Trigonal MoHfSiN from first principles

MoHfSiN was derived from TiHfSiN (R3m; itself made from HfZrCN by substitution) by replacing Ti by Mo.

The geometry is from PBEsol (VASP, 520 eV cutoff) under symmetry constraints. Single-point runs followed with LAK (VASP). Values from the machine-learned potential PET-MAD-S 1.6 follow a separate relaxation.

Computing times, on virtual CPUs of a shared server
Method | k-points | One run
PBEsol (VASP) | 14×14×14 | 2.9 min on 2 CPUs
LAK (VASP) | 14×14×14 | 11 min on 2 CPUs
PET-MAD-S 1.6 | n/a | under 1 s on 1 CPU
One run is the wall time to compute the 4-atom cell from scratch, at fixed geometry with those k-points, plus any analysis of its bands, orbitals and charges, which differs between methods.

A machine-learned potential finds that this structure, once disturbed, distorts and gains at least 65 meV per atom. The density of states is a broadened average over interpolated bands, and can be 20% or more from the value at the Fermi level itself. The Fermi velocity is from interpolated bands, which at times puts it 10 to 20% too low.

data_MoHfSiN
_symmetry_space_group_name_H-M 'R3m'
_symmetry_Int_Tables_number 160
_cell_length_a 3.168
_cell_length_b 3.168
_cell_length_c 18.929
_cell_angle_alpha 90
_cell_angle_beta 90
_cell_angle_gamma 120
loop_
_atom_site_label
_atom_site_fract_x
_atom_site_fract_y
_atom_site_fract_z
N1 0 0 0.7532
Si1 0 0 0.2442
Mo1 0 0 0.4777
Hf1 0 0 0.0249

Property | Method and value
Formation energy (eV/atom) | PBEsol gives −0.687, PET-MAD-S 1.6 gives −0.604
Volume per atom (Å³) | PBEsol gives 13.71, PET-MAD-S 1.6 gives 13.72
Bulk modulus (GPa) | PET-MAD-S 1.6 gives 189
Density of states at E_F (states/eV per atom) | PBEsol gives 0.74, LAK gives 0.67
Mean Fermi velocity (10⁵ m/s) | PBEsol gives 3.1, LAK gives 3.2

It has no band gap in PBEsol, and the states at the Fermi level are mainly Mo d and Hf d.

At 0 K, PET-MAD-S 1.6 finds it unstable, with imaginary vibration in a supercell of 16 atoms (down to 89i cm⁻¹).